Computed properties of Ge3Bi2Se2Te4 (R3m)

Ge3Bi2Se2Te4 was built from Ge3Sb2Se2Te4 (R3m; itself made from Ge3Sb2Te6 by substitution) by replacing Sb by Bi.

r2SCAN+rVV10: meta-GGA DFT (VASP), gave the structure
rev-vdW-DF2: plane-wave DFT (VASP), relaxed for itself
TPSS: meta-GGA DFT (VASP), at the r2SCAN+rVV10 geometry
OFR2: meta-GGA DFT (VASP), at the r2SCAN+rVV10 geometry

Computing times, on virtual CPUs of a shared Intel Xeon server
Method | k-points | One run
r2SCAN+rVV10 (VASP) | 9×9×9 | 4.5 min on 16 CPUs
rev-vdW-DF2 (VASP) | 9×9×9 | 2.9 min on 16 CPUs
TPSS (VASP) | 9×9×9 | 28 min on 2 CPUs
OFR2 (VASP) | 9×9×9 | 3.8 min on 8 CPUs
One run is the wall time to compute the 11-atom cell from scratch, at fixed geometry with those k-points, plus any analysis of its bands, orbitals and charges, which differs between methods.

Spin-orbit coupling is left out of the properties listed below, though the crystal holds Bi and Te. OFR2 is an orbital-free form of r2SCAN, made for metals, which takes the density's Laplacian in place of the kinetic energy density. OFR2 typically makes a semiconductor's gap 1.0 eV too narrow. The density of states is a broadened average over interpolated bands, and can be 20% or more from the value at the Fermi level itself.

Band gap (eV): r2SCAN+rVV10 gives 0.03, rev-vdW-DF2 gives 0.00, TPSS gives 0.00, OFR2 gives 0.00
Formation energy (eV/atom): r2SCAN+rVV10 gives −0.127, rev-vdW-DF2 gives −0.148
Volume per atom (Å³): r2SCAN+rVV10 gives 28.69, rev-vdW-DF2 gives 28.83
Density of states within 0.4 eV of E_F (states/eV per atom): rev-vdW-DF2 gives 0.25, TPSS gives 0.20, OFR2 gives 0.20

The crystal is trigonal (R3m). Its primitive cell in extended XYZ format, in Å:
11
Lattice="-4.1547 0 0 2.0773 -3.5981 0 2.0773 1.1994 21.1093" pbc="T T T"
Ge -2.077 -1.199 7.627
Ge 0 -2.399 3.959
Ge 2.077 -1.199 20.053
Se 0 0 0.088
Se -2.077 -1.199 2.811
Bi 0 -2.399 16.011
Bi 0 0 11.683
Te 2.077 -1.199 13.826
Te 0 0 17.864
Te 0 0 6.187
Te 0 -2.399 9.808